Relaxed structures: Sc2CuAl

The amount of Zr in Sc2CuAl was varied, by putting it in place of one Sc atom in cells of 72, 32 and 16 atoms. In each cell the atoms and the lattice relaxed.

Sc2CuAl (P4/mmm), relaxed in LDA (GPAW):
{"group": "P4/mmm", "cell": {"a": 3.17, "c": 6.834}, "sites": [["Al", "1d", 0.5, 0.5, 0.5], ["Cu", "1c", 0.5, 0.5, 0], ["Sc", "2g", 0, 0, 0.2302]]}

Sc2CuAl (P4/mmm), relaxed in LAK (VASP):
{"group": "P4/mmm", "cell": {"a": 3.289, "c": 6.961}, "sites": [["Al", "1d", 0.5, 0.5, 0.5], ["Cu", "1c", 0.5, 0.5, 0], ["Sc", "2g", 0, 0, 0.2328]]}

Sc2CuAl (P4/mmm), relaxed in HSE06 (our DFT code):
{"group": "P4/mmm", "cell": {"a": 3.262, "c": 6.945}, "sites": [["Al", "1d", 0.5, 0.5, 0.5], ["Cu", "1c", 0.5, 0.5, 0], ["Sc", "2g", 0, 0, 0.233]]}

Zr substituting for Sc in Sc2CuAl (P4/mmm), 2.78% Zr, relaxed in r2SCAN (our DFT code):
{"group": "I4mm", "cell": {"a": 13.751, "c": 13.873}, "sites": [["Al", "4b", 0, 0.5, 0.2492], ["Al", "8d", 0, 0.167, 0.2505], ["Al", "8d", 0, 0.1672, 0.7504], ["Al", "16e", 0.1665, 0.3334, 0.7498], ["Cu", "4b", 0, 0.5, 0.0014], ["Cu", "8d", 0, 0.1654, 0.9991], ["Cu", "8d", 0, 0.1665, 0.4981], ["Cu", "16e", 0.1665, 0.3334, 0.5004], ["Sc", "2a", 0, 0, 0.385], ["Sc", "2a", 0, 0, 0.6154], ["Sc", "2a", 0, 0, 0.883], ["Sc", "8c", 0.1665, 0.1665, 0.6156], ["Sc", "8c", 0.1667, 0.1667, 0.1164], ["Sc", "8c", 0.1668, 0.1668, 0.8845], ["Sc", "8c", 0.1673, 0.1673, 0.3846], ["Sc", "8d", 0, 0.3325, 0.1155], ["Sc", "8d", 0, 0.3331, 0.6155], ["Sc", "8d", 0, 0.3335, 0.3839], ["Sc", "8d", 0, 0.3338, 0.8844], ["Zr", "2a", 0, 0, 0.1197]]}

Zr substituting for Sc in Sc2CuAl (P4/mmm), 2.78% Zr, relaxed in PBEsol (our DFT code):
{"group": "I4mm", "cell": {"a": 13.602, "c": 13.83}, "sites": [["Al", "4b", 0, 0.5, 0.2492], ["Al", "8d", 0, 0.1669, 0.2507], ["Al", "8d", 0, 0.1672, 0.7504], ["Al", "16e", 0.1664, 0.3332, 0.2498], ["Cu", "4b", 0, 0.5, 0.0013], ["Cu", "8d", 0, 0.1658, 0.9982], ["Cu", "8d", 0, 0.1663, 0.4989], ["Cu", "16e", 0.1665, 0.3334, 0.0004], ["Sc", "2a", 0, 0, 0.3855], ["Sc", "2a", 0, 0, 0.616], ["Sc", "2a", 0, 0, 0.8828], ["Sc", "8c", 0.1663, 0.1663, 0.1161], ["Sc", "8c", 0.1667, 0.1667, 0.6159], ["Sc", "8c", 0.1669, 0.1669, 0.8841], ["Sc", "8c", 0.1672, 0.1672, 0.3849], ["Sc", "8d", 0, 0.3324, 0.1154], ["Sc", "8d", 0, 0.3332, 0.6157], ["Sc", "8d", 0, 0.3335, 0.3841], ["Sc", "8d", 0, 0.3339, 0.8841], ["Zr", "2a", 0, 0, 0.1192]]}

Zr substituting for Sc in Sc2CuAl (P4/mmm), 2.78% Zr, relaxed in HSE06 (our DFT code):
{"group": "I4mm", "cell": {"a": 13.863, "c": 13.848}, "sites": [["Al", "4b", 0, 0.5, 0.2495], ["Al", "8d", 0, 0.1664, 0.7505], ["Al", "8d", 0, 0.167, 0.2501], ["Al", "16e", 0.1666, 0.3333, 0.7499], ["Cu", "4b", 0, 0.5, 0.0006], ["Cu", "8d", 0, 0.1659, 0.0005], ["Cu", "8d", 0, 0.1663, 0.4974], ["Cu", "16e", 0.1663, 0.3335, 0.0002], ["Sc", "2a", 0, 0, 0.3835], ["Sc", "2a", 0, 0, 0.6151], ["Sc", "2a", 0, 0, 0.884], ["Sc", "8c", 0.1665, 0.1665, 0.616], ["Sc", "8c", 0.1666, 0.1666, 0.8841], ["Sc", "8c", 0.1668, 0.1668, 0.1173], ["Sc", "8c", 0.1672, 0.1672, 0.3838], ["Sc", "8d", 0, 0.3329, 0.1163], ["Sc", "8d", 0, 0.3331, 0.6162], ["Sc", "8d", 0, 0.3333, 0.383], ["Sc", "8d", 0, 0.3335, 0.8835], ["Zr", "2a", 0, 0, 0.1215]]}

Zr substituting for Sc in Sc2CuAl (P4/mmm), 6.25% Zr, relaxed in r2SCAN (our DFT code) (doubtful: the result may have an error that comes from the set-up or the analysis):
{"group": "I4mm", "cell": {"a": 9.156, "c": 13.906}, "sites": [["Al", "8d", 0, 0.2628, 0.2523], ["Al", "8d", 0, 0.2642, 0.7523], ["Cu", "8d", 0, 0.2299, 0.0011], ["Cu", "8d", 0, 0.2328, 0.5022], ["Sc", "2a", 0, 0, 0.3808], ["Sc", "2a", 0, 0, 0.6259], ["Sc", "2a", 0, 0, 0.8757], ["Sc", "4b", 0, 0.5, 0.1104], ["Sc", "4b", 0, 0.5, 0.3933], ["Sc", "8c", 0.2495, 0.2495, 0.618], ["Sc", "8c", 0.2497, 0.2497, 0.8872], ["Zr", "2a", 0, 0, 0.1284]]}

Zr substituting for Sc in Sc2CuAl (P4/mmm), 6.25% Zr, relaxed in PBEsol (our DFT code) (doubtful: the result may have an error that comes from the set-up or the analysis):
{"group": "I4mm", "cell": {"a": 9.054, "c": 13.869}, "sites": [["Al", "8d", 0, 0.2618, 0.2524], ["Al", "8d", 0, 0.2629, 0.7523], ["Cu", "8d", 0, 0.2317, 0.0007], ["Cu", "8d", 0, 0.2342, 0.5023], ["Sc", "2a", 0, 0, 0.3812], ["Sc", "2a", 0, 0, 0.6259], ["Sc", "2a", 0, 0, 0.8759], ["Sc", "4b", 0, 0.5, 0.111], ["Sc", "4b", 0, 0.5, 0.3929], ["Sc", "8c", 0.2498, 0.2498, 0.887], ["Sc", "8c", 0.2499, 0.2499, 0.6182], ["Zr", "2a", 0, 0, 0.1281]]}

Zr substituting for Sc in Sc2CuAl (P4/mmm), 6.25% Zr, relaxed in HSE06 (our DFT code) (doubtful: the result may have an error that comes from the set-up or the analysis):
{"group": "I4mm", "cell": {"a": 9.232, "c": 13.865}, "sites": [["Al", "8d", 0, 0.2557, 0.2521], ["Al", "8d", 0, 0.2571, 0.7523], ["Cu", "8d", 0, 0.2394, 0.0021], ["Cu", "8d", 0, 0.2418, 0.5012], ["Sc", "2a", 0, 0, 0.3836], ["Sc", "2a", 0, 0, 0.6221], ["Sc", "2a", 0, 0, 0.88], ["Sc", "4b", 0, 0.5, 0.1148], ["Sc", "4b", 0, 0.5, 0.3883], ["Sc", "8c", 0.2494, 0.2494, 0.8862], ["Sc", "8c", 0.2494, 0.2494, 0.6192], ["Zr", "2a", 0, 0, 0.1259]]}

Zr substituting for Sc in Sc2CuAl (P4/mmm), 12.5% Zr, relaxed in r2SCAN (our DFT code):
{"group": "I4mm", "cell": {"a": 6.457, "c": 13.957}, "sites": [["Al", "8c", 0.247, 0.247, 0.2498], ["Cu", "8c", 0.2488, 0.2488, 0.5016], ["Sc", "2a", 0, 0, 0.1165], ["Sc", "2a", 0, 0, 0.3863], ["Sc", "2a", 0, 0, 0.6168], ["Sc", "4b", 0, 0.5, 0.1152], ["Sc", "4b", 0, 0.5, 0.3827], ["Zr", "2a", 0, 0, 0.879]]}

Zr substituting for Sc in Sc2CuAl (P4/mmm), 12.5% Zr, relaxed in PBEsol (our DFT code):
{"group": "I4mm", "cell": {"a": 6.389, "c": 13.908}, "sites": [["Al", "8c", 0.2479, 0.2479, 0.2498], ["Cu", "8c", 0.249, 0.249, 0.5015], ["Sc", "2a", 0, 0, 0.1168], ["Sc", "2a", 0, 0, 0.3859], ["Sc", "2a", 0, 0, 0.6164], ["Sc", "4b", 0, 0.5, 0.1151], ["Sc", "4b", 0, 0.5, 0.3829], ["Zr", "2a", 0, 0, 0.8798]]}

Zr substituting for Sc in Sc2CuAl (P4/mmm), 12.5% Zr, relaxed in LDA (GPAW):
{"group": "I4mm", "cell": {"a": 6.301, "c": 13.808}, "sites": [["Al", "8c", 0.2476, 0.2476, 0.2497], ["Cu", "8c", 0.2485, 0.2485, 0.5017], ["Sc", "2a", 0, 0, 0.1161], ["Sc", "2a", 0, 0, 0.3862], ["Sc", "2a", 0, 0, 0.6162], ["Sc", "4b", 0, 0.5, 0.1146], ["Sc", "4b", 0, 0.5, 0.3833], ["Zr", "2a", 0, 0, 0.8804]]}

Zr substituting for Sc in Sc2CuAl (P4/mmm), 12.5% Zr, relaxed in LAK (VASP):
{"group": "I4mm", "cell": {"a": 6.546, "c": 14.026}, "sites": [["Al", "8c", 0.2448, 0.2448, 0.2497], ["Cu", "8c", 0.2492, 0.2492, 0.5015], ["Sc", "2a", 0, 0, 0.1172], ["Sc", "2a", 0, 0, 0.3858], ["Sc", "2a", 0, 0, 0.6192], ["Sc", "4b", 0, 0.5, 0.1173], ["Sc", "4b", 0, 0.5, 0.3812], ["Zr", "2a", 0, 0, 0.8759]]}

Zr substituting for Sc in Sc2CuAl (P4/mmm), 12.5% Zr, relaxed in HSE06 (our DFT code):
{"group": "I4mm", "cell": {"a": 6.491, "c": 13.966}, "sites": [["Al", "8c", 0.2473, 0.2473, 0.25], ["Cu", "8c", 0.2477, 0.2477, 0.5018], ["Sc", "2a", 0, 0, 0.1179], ["Sc", "2a", 0, 0, 0.3853], ["Sc", "2a", 0, 0, 0.6178], ["Sc", "4b", 0, 0.5, 0.1163], ["Sc", "4b", 0, 0.5, 0.3814], ["Zr", "2a", 0, 0, 0.8766]]}
